Relaxed structures: Li4CdP2

Films of Li4CdP2 with (11-20) faces were cut to different thicknesses. Each has the bulk's composition, and bare surfaces. Indices refer to the conventional cell of the ordered crystal (R-3m). The in-plane lattice was held at the bulk's, and all atoms relaxed.

The (11-20) surface of Li4CdP2 (R-3m), 4.4 Å film, relaxed in PBE (doubtful):
14
Lattice="8.5048 0 0 -2.2452 7.228 0 0 0 15.1849" pbc="T T F"
Li 6.083 0.799 6.538
Li 0.176 6.429 6.538
Li 2.693 2.311 6.552
Cd -1.123 3.614 6.619
Li 3.567 4.917 6.552
P 5.076 2.937 6.749
P 1.184 4.291 6.749
P 2.307 0.677 8.436
P 3.953 6.551 8.436
Cd 0 0 8.566
Li 4.69 1.303 8.633
Li 1.299 2.815 8.647
Li 4.961 4.413 8.647
Li 1.57 5.925 8.633

The (11-20) surface of Li4CdP2 (R-3m), 6.6 Å film, relaxed in PBE (doubtful):
21
Lattice="8.5048 0 0 -2.2452 7.228 0 0 0 17.3697" pbc="T T F"
Cd -1.123 3.614 6.365
P 5.081 2.885 6.5
P 1.179 4.343 6.5
Li 2.671 2.377 6.631
Li 3.588 4.851 6.631
Li 6.011 0.716 6.678
Li 0.249 6.512 6.678
Cd 0 0 8.685
P 2.289 0.754 8.685
Li 4.695 1.613 8.685
Li 1.039 3.077 8.685
Li 5.221 4.151 8.685
Li 1.564 5.615 8.685
P 3.97 6.474 8.685
Li 6.011 0.716 10.692
Li 2.671 2.377 10.739
Li 3.588 4.851 10.739
Li 0.249 6.512 10.692
P 5.081 2.885 10.87
P 1.179 4.343 10.87
Cd -1.123 3.614 11.004

The (11-20) surface of Li4CdP2 (R-3m), 8.7 Å film, relaxed in PBE (doubtful):
28
Lattice="8.5048 0 0 -2.2452 7.228 0 0 0 19.5546" pbc="T T F"
Cd -1.123 3.614 6.483
Li 5.972 0.723 6.608
Li 2.677 2.359 6.618
P 5.078 2.902 6.604
P 1.181 4.326 6.604
Li 3.583 4.869 6.618
Li 0.287 6.505 6.608
Cd 0 0 8.608
P 2.302 0.731 8.57
P 3.958 6.497 8.57
Li 4.744 1.514 8.749
Li 1.189 3.05 8.74
Li 5.071 4.178 8.74
Li 1.516 5.714 8.749
Li 6.194 0.564 10.814
Li 2.638 2.1 10.806
Li 3.621 5.128 10.806
Li 0.066 6.664 10.814
Cd -1.123 3.614 10.946
P 5.081 2.883 10.984
P 1.179 4.345 10.984
Li 4.706 1.255 12.936
Li 1.41 2.891 12.947
Li 4.85 4.337 12.947
Li 1.554 5.973 12.936
P 2.304 0.712 12.951
P 3.956 6.516 12.951
Cd 0 0 13.072

The (11-20) surface of Li4CdP2 (R-3m), 10.9 Å film, relaxed in PBE (doubtful):
35
Lattice="8.5048 0 0 -2.2452 7.228 0 0 0 21.7395" pbc="T T F"
Cd -1.123 3.614 6.436
Li 5.999 0.724 6.637
Li 2.683 2.356 6.603
P 5.078 2.897 6.551
P 1.182 4.331 6.551
Li 3.576 4.872 6.603
Li 0.261 6.504 6.637
P 2.302 0.732 8.627
P 3.958 6.496 8.627
Cd 0 0 8.661
Li 4.743 1.537 8.722
Li 1.201 3.052 8.692
Li 5.059 4.176 8.692
Li 1.517 5.691 8.722
Li 6.073 0.552 10.87
Li 2.62 2.179 10.87
P 5.077 2.891 10.87
Cd -1.123 3.614 10.87
P 1.182 4.337 10.87
Li 3.64 5.049 10.87
Li 0.187 6.676 10.87
Li 4.743 1.537 13.017
Li 1.201 3.052 13.047
Li 5.059 4.176 13.047
Li 1.517 5.691 13.017
Cd 0 0 13.078
P 2.302 0.732 13.112
P 3.958 6.496 13.112
Li 5.999 0.724 15.103
Li 2.683 2.356 15.136
Li 3.576 4.872 15.136
Li 0.261 6.504 15.103
P 5.078 2.897 15.189
P 1.182 4.331 15.189
Cd -1.123 3.614 15.303
